Tetragonal MnCd2 from first principles

This crystal was built from MnGa2 (P4/mmm) by replacing Ga by Al, then replacing Al by Cd.

Method
VASP relaxed the cell in PBEsol, with PBE PAW potentials (Mn_pv, Cd), a 500 eV cutoff, Gaussian smearing of 0.1 eV. That geometry also served for the hybrid HSE06 (VASP). A copy was also relaxed with the machine-learned potential PET-OMat-S.

Computing times, on virtual CPUs of a shared Intel Xeon server
Method | k-points | One run
PBEsol (VASP) | 9×9×15 | not given
r2SCAN (VASP) | 9×9×15 | not given
TM (VASP) | 9×9×15 | not given
HSE06 (VASP) | 8×8×12 | not given
PET-OMat-S | n/a | under 1 s on 1 CPU
PBEsol+DMFT (w2dynamics) | 18×12×12 | 5.3 min on 8 CPUs
One run is the wall time to compute the 3-atom cell from scratch, at fixed geometry with those k-points, plus any analysis of its bands, orbitals and charges, which differs between methods. HSE06 (VASP) takes its exact exchange from every second k-point along each axis. DMFT's k-points and times are for primitive cells, which can have fewer atoms, and one run covers its bands and all the iterations of its loop.

The formation energy's elemental references include antiferromagnetic fcc Mn. HSE06 tends to make a metal's bands too wide and its moments too large, so a GGA is often nearer to measurement. Bulk MnCd2 was computed with parallel spins. At its relaxed geometry under PBEsol, the lower of two antiparallel starts ends about 25 meV per magnetic atom lower, so the moment, gap and stability given are not the ground state's.

Structure
The crystal is tetragonal (P4/mmm). Its primitive cell in extended XYZ format, in Å:
3
Lattice="4.6486 0 0 0 4.6486 0 0 0 2.929" pbc="T T T"
Mn 0 0 0
Cd 0 2.324 1.465
Cd 2.324 0 1.465

Stability
At 0 K, PBEsol finds no imaginary vibration at the zone centre, though PET-OMat-S finds a vibration that is very soft or unstable. In PBEsol it is unstable against its elements.

Properties
Formation energy (eV/atom): PBEsol gives 0.337, PET-OMat-S gives 0.262
Spin moment per atom (μB): PBEsol gives 1.14, HSE06 gives 1.33
Volume per atom (Å³): PBEsol gives 21.10, PET-OMat-S gives 22.38
Bulk modulus (GPa): PBEsol gives 62, PET-OMat-S gives 45

It has no band gap in PBEsol, and the states at the Fermi level are mainly Mn d. It has none in HSE06 either. r2SCAN in the program VASP disagrees on the formation energy, giving 0.125 eV/atom. OFR2 in the program VASP has no result, as it failed a test of convergence. Dynamical mean-field theory (PBEsol+DMFT in w2dynamics; U = 6 eV and J = 0.76 eV on Mn d) describes the paramagnet at 600 K. Such results depend on U and J. The paramagnet is a metal whose carriers scatter strongly off the large moments of Mn, so no mass enhancement is given. It has unscreened d moments of up to 3.4 μB.